Crystal record: Ru4SiGe3 (R3)

Ru4SiGe3 was modelled from CoSi (P213) by replacing 75% of the Si by Ge in an ordered pattern, then replacing Co by Ni, then replacing Ni by Ru.

Method
We optimised the atoms and lattice with plane-wave PBE, keeping the symmetry. We then ran the hybrid HSE06 on the result. For comparison we relaxed it with the machine-learned potential PET-OMat-S.

Computing times, on virtual CPUs of a shared Intel Xeon (Granite Rapids) server
Method | k-points | One run
PBE | 8×8×8 | 2.3 min on 1 CPU
r2SCAN+rVV10 | 8×8×8 | 3.9 min on 1 CPU
HSE06 | 4×4×4 | 4 min on 1 CPU
PET-OMat-S | n/a | under 1 s on 1 CPU
One run is the wall time to compute the 8-atom cell from scratch, at fixed geometry with those k-points, plus any analysis of its bands, orbitals and charges, which differs between methods.

Structure
The crystal is trigonal (R3). Its primitive cell in JSON:
{"lattice_angstrom": [[4.8547, -0.0227, 0.0227], [-0.0227, -0.0227, -4.8547], [-0.0227, 4.8547, 0.0227]], "species": ["Ge", "Ge", "Ge", "Si", "Ru", "Ru", "Ru", "Ru"], "fractional": [[0.1635, 0.3388, 0.3361], [0.3388, 0.8361, 0.6635], [0.8361, 0.1635, 0.8388], [0.6653, 0.6653, 0.1653], [0.8677, 0.6284, 0.6249], [0.6284, 0.1249, 0.3677], [0.3752, 0.3752, 0.8752], [0.1249, 0.8677, 0.1284]]}

Properties
Band gap (eV): PBE gives 0.13, HSE06 gives 0.61
Formation energy (eV/atom): PBE gives −0.344, PET-OMat-S gives −0.331
Volume per atom (Å³): PBE gives 14.30, PET-OMat-S gives 14.30
Bulk modulus (GPa): PET-OMat-S gives 172

Stability
At 0 K, PET-OMat-S finds no imaginary vibration in a supercell of 64 atoms.